Relaxed structures: FeB

The outermost plane of B on both faces of a (001) film of FeB was replaced by Al, P or Ga. The film has 10 atoms in its cell. They relaxed, at the in-plane lattice that an earlier step gave it.

A (001) film of FeB, about 7 Å thick, spin-polarized, relaxed in PBEsol (VASP):
10
Lattice="2.8388 0 0 -1.4194 3.6986 0 0 0 18.904" pbc="T T F"
B 1.419 0.529 6.535
Fe 1.419 2.634 6.602
Fe 0 1.059 7.975
B 0 3.163 7.962
B 1.419 0.536 9.452
Fe 1.419 2.671 9.452
Fe 0 1.059 10.929
B 0 3.163 10.942
Fe 1.419 2.634 12.302
B 1.419 0.529 12.369

A (001) film of FeB, about 7 Å thick, with Al for the outermost B, spin-polarized, relaxed in PBEsol (VASP):
10
Lattice="2.8388 0 0 -1.4194 3.6986 0 0 0 18.8335" pbc="T T F"
Al 1.419 0.503 5.718
Fe 1.419 2.59 6.726
B 0 3.227 7.929
Fe 0 1.073 8.001
B 1.419 0.536 9.417
Fe 1.419 2.653 9.417
Fe 0 1.073 10.833
B 0 3.227 10.905
Fe 1.419 2.59 12.107
Al 1.419 0.503 13.115

A (001) film of FeB, about 7 Å thick, with P for the outermost B, spin-polarized, relaxed in PBEsol (VASP):
10
Lattice="2.8388 0 0 -1.4194 3.6986 0 0 0 18.8335" pbc="T T F"
P 1.419 0.562 6.02
Fe 1.419 2.674 6.57
B 0 3.154 7.928
Fe 0 1.03 8.016
B 1.419 0.508 9.417
Fe 1.419 2.629 9.417
Fe 0 1.03 10.817
B 0 3.154 10.905
Fe 1.419 2.674 12.264
P 1.419 0.562 12.813

A (001) film of FeB, about 7 Å thick, with Ga for the outermost B, spin-polarized, relaxed in PBEsol (VASP):
10
Lattice="2.8388 0 0 -1.4194 3.6986 0 0 0 18.8335" pbc="T T F"
Ga 1.419 0.529 5.645
Fe 1.419 2.597 6.695
B 0 3.21 7.93
Fe 0 1.067 8.001
B 1.419 0.528 9.417
Fe 1.419 2.643 9.417
Fe 0 1.067 10.833
B 0 3.21 10.904
Fe 1.419 2.597 12.138
Ga 1.419 0.529 13.189
